Relaxed structures: Ga2Te5

In Ga2Te5, one Te atom in 20 (4-fold site) was replaced by Ge, W or Pt. All runs used one cell of 28 atoms, in which the atoms and the lattice relaxed.

Ge substituting for Te (4-fold site) in Ga2Te5 (I4/m), 1 in 20, relaxed in HSE06:
{"group": "I4", "cell": {"a": 11.442, "c": 13.789}, "sites": [["Ga", "8c", 0.245, 0.2485, 0.8739], ["Ga", "8c", 0.2489, 0.7504, 0.1213], ["Ge", "2a", 0, 0, 0.0644], ["Te", "2a", 0, 0, 0.4966], ["Te", "4b", 0, 0.5, 0.2468], ["Te", "8c", 0.0721, 0.7627, 0.9987], ["Te", "8c", 0.0739, 0.2484, 0.745], ["Te", "8c", 0.0747, 0.747, 0.4974], ["Te", "8c", 0.0767, 0.2488, 0.25]]}

Ge substituting for Te (4-fold site) in Ga2Te5 (I4/m), 1 in 20, relaxed in PBEsol:
{"group": "I4", "cell": {"a": 11.098, "c": 13.573}, "sites": [["Ga", "8c", 0.2446, 0.2488, 0.874], ["Ga", "8c", 0.2497, 0.7503, 0.121], ["Ge", "2a", 0, 0, 0.0686], ["Te", "2a", 0, 0, 0.4965], ["Te", "4b", 0, 0.5, 0.2464], ["Te", "8c", 0.0647, 0.7555, 0.9988], ["Te", "8c", 0.0665, 0.2383, 0.7445], ["Te", "8c", 0.0665, 0.7363, 0.4972], ["Te", "8c", 0.0694, 0.2385, 0.2501]]}

Ge substituting for Te (4-fold site) in Ga2Te5 (I4/m), 1 in 20, relaxed in r2SCAN:
{"group": "I4", "cell": {"a": 11.485, "c": 13.795}, "sites": [["Ga", "8c", 0.2451, 0.2485, 0.8739], ["Ga", "8c", 0.2488, 0.7508, 0.1214], ["Ge", "2a", 0, 0, 0.0625], ["Te", "2a", 0, 0, 0.4969], ["Te", "4b", 0, 0.5, 0.2469], ["Te", "8c", 0.0724, 0.762, 0.9985], ["Te", "8c", 0.0744, 0.2473, 0.745], ["Te", "8c", 0.0751, 0.7456, 0.4975], ["Te", "8c", 0.0769, 0.2478, 0.2503]]}

Ge substituting for Te (4-fold site) in Ga2Te5 (I4/m), 1 in 20, relaxed in r2SCAN+rVV10:
{"group": "I4", "cell": {"a": 11.274, "c": 13.697}, "sites": [["Ga", "8c", 0.245, 0.249, 0.8739], ["Ga", "8c", 0.2493, 0.2494, 0.1213], ["Ge", "2a", 0, 0, 0.0637], ["Te", "2a", 0, 0, 0.4968], ["Te", "4b", 0, 0.5, 0.2469], ["Te", "8c", 0.0694, 0.7574, 0.9984], ["Te", "8c", 0.071, 0.2419, 0.7449], ["Te", "8c", 0.0711, 0.7399, 0.4975], ["Te", "8c", 0.0736, 0.2425, 0.2504]]}

W substituting for Te (4-fold site) in Ga2Te5 (I4/m), 1 in 20, spin-polarized, relaxed in HSE06:
{"group": "I4/m", "cell": {"a": 11.451, "c": 13.832}, "sites": [["Ga", "16i", 0.2465, 0.2479, 0.1244], ["Te", "2b", 0, 0, 0.5], ["Te", "4d", 0, 0.5, 0.25], ["Te", "8h", 0.0707, 0.7643, 0], ["Te", "8h", 0.0765, 0.7476, 0.5], ["Te", "16i", 0.0756, 0.2491, 0.2532], ["W", "2a", 0, 0, 0]]}

W substituting for Te (4-fold site) in Ga2Te5 (I4/m), 1 in 20, spin-polarized, relaxed in PBEsol:
{"group": "I4/m", "cell": {"a": 11.096, "c": 13.636}, "sites": [["Ga", "16i", 0.2468, 0.2486, 0.1244], ["Te", "2b", 0, 0, 0.5], ["Te", "4d", 0, 0.5, 0.25], ["Te", "8h", 0.0631, 0.758, 0], ["Te", "8h", 0.0682, 0.7366, 0.5], ["Te", "16i", 0.0679, 0.2386, 0.2532], ["W", "2a", 0, 0, 0]]}

W substituting for Te (4-fold site) in Ga2Te5 (I4/m), 1 in 20, spin-polarized, relaxed in r2SCAN:
{"group": "I4/m", "cell": {"a": 11.483, "c": 13.837}, "sites": [["Ga", "16i", 0.2462, 0.2481, 0.1244], ["Te", "2b", 0, 0, 0.5], ["Te", "4d", 0, 0.5, 0.25], ["Te", "8h", 0.0709, 0.7645, 0], ["Te", "8h", 0.0764, 0.7458, 0.5], ["Te", "16i", 0.0757, 0.2477, 0.2534], ["W", "2a", 0, 0, 0]]}

W substituting for Te (4-fold site) in Ga2Te5 (I4/m), 1 in 20, spin-polarized, relaxed in r2SCAN+rVV10:
{"group": "I4/m", "cell": {"a": 11.265, "c": 13.741}, "sites": [["Ga", "16i", 0.2467, 0.2488, 0.1244], ["Te", "2b", 0, 0, 0.5], ["Te", "4d", 0, 0.5, 0.25], ["Te", "8h", 0.0681, 0.7592, 0], ["Te", "8h", 0.0722, 0.7399, 0.5], ["Te", "16i", 0.0723, 0.2421, 0.2531], ["W", "2a", 0, 0, 0]]}

Pt substituting for Te (4-fold site) in Ga2Te5 (I4/m), 1 in 20, relaxed in HSE06:
{"group": "I4/m", "cell": {"a": 11.374, "c": 13.842}, "sites": [["Ga", "16i", 0.2419, 0.2449, 0.1243], ["Pt", "2a", 0, 0, 0], ["Te", "2b", 0, 0, 0.5], ["Te", "4d", 0, 0.5, 0.25], ["Te", "8h", 0.0657, 0.7771, 0], ["Te", "8h", 0.078, 0.7458, 0.5], ["Te", "16i", 0.0753, 0.2483, 0.2568]]}

Pt substituting for Te (4-fold site) in Ga2Te5 (I4/m), 1 in 20, relaxed in PBEsol:
{"group": "I4/m", "cell": {"a": 11.045, "c": 13.65}, "sites": [["Ga", "16i", 0.2429, 0.2467, 0.1242], ["Pt", "2a", 0, 0, 0], ["Te", "2b", 0, 0, 0.5], ["Te", "4d", 0, 0.5, 0.25], ["Te", "8h", 0.0598, 0.7694, 0], ["Te", "8h", 0.0687, 0.7353, 0.5], ["Te", "16i", 0.0683, 0.2383, 0.2565]]}

Pt substituting for Te (4-fold site) in Ga2Te5 (I4/m), 1 in 20, relaxed in r2SCAN:
{"group": "I4/m", "cell": {"a": 11.402, "c": 13.848}, "sites": [["Ga", "16i", 0.242, 0.2454, 0.1243], ["Pt", "2a", 0, 0, 0], ["Te", "2b", 0, 0, 0.5], ["Te", "4d", 0, 0.5, 0.25], ["Te", "8h", 0.0662, 0.7767, 0], ["Te", "8h", 0.0777, 0.7439, 0.5], ["Te", "16i", 0.0754, 0.2468, 0.2568]]}

Pt substituting for Te (4-fold site) in Ga2Te5 (I4/m), 1 in 20, relaxed in r2SCAN+rVV10:
{"group": "I4/m", "cell": {"a": 11.189, "c": 13.758}, "sites": [["Ga", "16i", 0.2428, 0.2467, 0.1243], ["Pt", "2a", 0, 0, 0], ["Te", "2b", 0, 0, 0.5], ["Te", "4d", 0, 0.5, 0.25], ["Te", "8h", 0.064, 0.7718, 0], ["Te", "8h", 0.0726, 0.7379, 0.5], ["Te", "16i", 0.0721, 0.2412, 0.2562]]}
